Mg5Hf3 (P4/mmm)

The starting structure is a calculated one from the Alexandria database (agm005535019).

Method
Structure relaxed by r2SCAN in the program VASP. Also run on that structure: the hybrid HSE06 (VASP). Relaxed separately: PBEsol (VASP) and the machine-learned potential PET-OMat-S.

Computing times, on virtual CPUs of a shared AMD EPYC server
Method | k-points | One run
r2SCAN (VASP) | 12×12×2 | not given
r2SCAN (GPAW) | 12×12×2 | 4.1 min on 8 CPUs
PBEsol (VASP) | 12×12×2 | not given
MS0 (VASP) | 12×12×2 | not given
HSE06 (VASP) | 12×12×2 | not given
HSEsol (VASP) | 12×12×2 | not given
PET-OMat-S | n/a | under 1 s on 1 CPU
One run is the wall time to compute the 8-atom cell from scratch, at fixed geometry with those k-points, plus any analysis of its bands, orbitals and charges, which differs between methods. HSE06 (VASP) takes its exact exchange from every second k-point along each axis. HSEsol (VASP) takes its exact exchange from every second k-point along each axis.

HSE06 tends to make a metal's bands too wide and its moments too large, so a GGA is often nearer to measurement. The density of states is a broadened average over interpolated bands, and can be 20% or more from the value at the Fermi level itself.

Structure
The crystal is tetragonal (P4/mmm). Its primitive cell in extended XYZ format, in Å:
8
Lattice="3.1308 0 0 0 3.1308 0 0 0 18.06" pbc="T T T"
Mg 0 0 0
Mg 0 0 4.498
Mg 0 0 13.562
Mg 1.565 1.565 2.236
Mg 1.565 1.565 15.824
Hf 0 0 9.03
Hf 1.565 1.565 6.836
Hf 1.565 1.565 11.224

Properties
Property | r2SCAN | HSE06 | PBEsol | PET-OMat-S
Formation energy (eV/atom) | 0.023 | n/a | 0.020 | 0.010
Volume per atom (Å³) | 22.13 | n/a | 21.90 | 22.46
Bulk modulus (GPa) | n/a | n/a | 55 | 53
Density of states at E_F (states/eV per atom) | 0.62 | 0.48 | 0.65 | n/a
Highest phonon at Γ (cm⁻¹) | n/a | n/a | 242 | 236

It has no band gap in r2SCAN. It has none in HSE06 or HSEsol either.

Stability
At 0 K, PBEsol finds no imaginary vibration at the zone centre. In r2SCAN it is unstable against its elements.